Relaxed structures: HfTi2SiC4

In HfTi2SiC4, every Si atom was replaced by Ge or Sn. Each began in the structure of HfTi2SiC4, and the atoms and the lattice relaxed within its symmetry.

HfTi2GeC4 (P3m1), relaxed in PBEsol (Quantum ESPRESSO):
{"group": "P3m1", "cell": {"a": 3.409, "c": 10.535}, "sites": [["C", "1a", 0, 0, 0.5021], ["C", "1a", 0, 0, 0.9781], ["C", "1b", "1/3", "2/3", 0.2612], ["C", "1c", "2/3", "1/3", 0.7431], ["Ge", "1b", "1/3", "2/3", 0.4483], ["Hf", "1a", 0, 0, 0.1881], ["Ti", "1a", 0, 0, 0.6993], ["Ti", "1c", "2/3", "1/3", 0.9319]]}

HfTi2GeC4 (P3m1), relaxed in LDA (SIESTA):
{"group": "P3m1", "cell": {"a": 3.387, "c": 10.468}, "sites": [["C", "1a", 0, 0, 0.5031], ["C", "1a", 0, 0, 0.9781], ["C", "1b", "1/3", "2/3", 0.2593], ["C", "1c", "2/3", "1/3", 0.7437], ["Ge", "1b", "1/3", "2/3", 0.4483], ["Hf", "1a", 0, 0, 0.1865], ["Ti", "1a", 0, 0, 0.7003], ["Ti", "1c", "2/3", "1/3", 0.9327]]}

HfTi2SnC4 (P3m1), relaxed in PBEsol (Quantum ESPRESSO):
{"group": "P3m1", "cell": {"a": 3.528, "c": 10.465}, "sites": [["C", "1a", 0, 0, 0.5182], ["C", "1a", 0, 0, 0.9656], ["C", "1b", "1/3", "2/3", 0.2422], ["C", "1c", "2/3", "1/3", 0.7467], ["Hf", "1a", 0, 0, 0.1777], ["Sn", "1b", "1/3", "2/3", 0.4528], ["Ti", "1a", 0, 0, 0.7153], ["Ti", "1c", "2/3", "1/3", 0.9335]]}
